ZrTaNbVC4 (R3m)

ZrTaNbVC4 was modelled from ZrNb2VC4 (R3m; itself made from ZrNb3C4 by substitution) by replacing 50% of the Nb by Ta in an ordered pattern.

The geometry is from PBEsol (420 eV cutoff) under symmetry constraints. Values from the machine-learned potential PET-OMat-S follow a separate relaxation.

Computing times, on virtual CPUs of a shared Intel Xeon (Granite Rapids) server
Method | k-points | One run
PBEsol | 14×14×14 | 5 min on 1 CPU
r2SCAN+D3(BJ)-ATM+SOC | 14×14×14 | 8.3 min on 4 CPUs
PET-OMat-S | n/a | under 1 s on 1 CPU
One run is the wall time to compute the 8-atom cell from scratch, at fixed geometry with those k-points, plus any analysis of its bands, orbitals and charges, which differs between methods.

The density of states is a broadened average over interpolated bands, and can be 20% or more from the value at the Fermi level itself. The formation energy's elemental references include diamond-cubic C.

data_ZrTaNbVC4
_symmetry_space_group_name_H-M 'R3m'
_symmetry_Int_Tables_number 160
_cell_length_a 3.133
_cell_length_b 3.133
_cell_length_c 30.563
_cell_angle_alpha 90
_cell_angle_beta 90
_cell_angle_gamma 120
loop_
_atom_site_label
_atom_site_fract_x
_atom_site_fract_y
_atom_site_fract_z
C1 0 0 0.3766
C2 0 0 0.1277
C3 0 0 0.6184
C4 0 0 0.8775
V1 0 0 0.2482
Zr1 0 0 0.997
Ta1 0 0 0.5031
Nb1 0 0 0.7516

At 0 K, PBEsol finds no imaginary vibration at the zone centre.

Formation energy (eV/atom): PBEsol gives −0.661, PET-OMat-S gives −0.612
Volume per atom (Å³): PBEsol gives 10.82, PET-OMat-S gives 11.14
Bulk modulus (GPa): PBEsol gives 300, PET-OMat-S gives 264
Density of states at E_F (states/eV per atom): PBEsol gives 0.42
Shear modulus (GPa): PBEsol gives 205, PET-OMat-S gives 170
Highest phonon at Γ (cm⁻¹): PBEsol gives 687, PET-OMat-S gives 661

It has no band gap in PBEsol.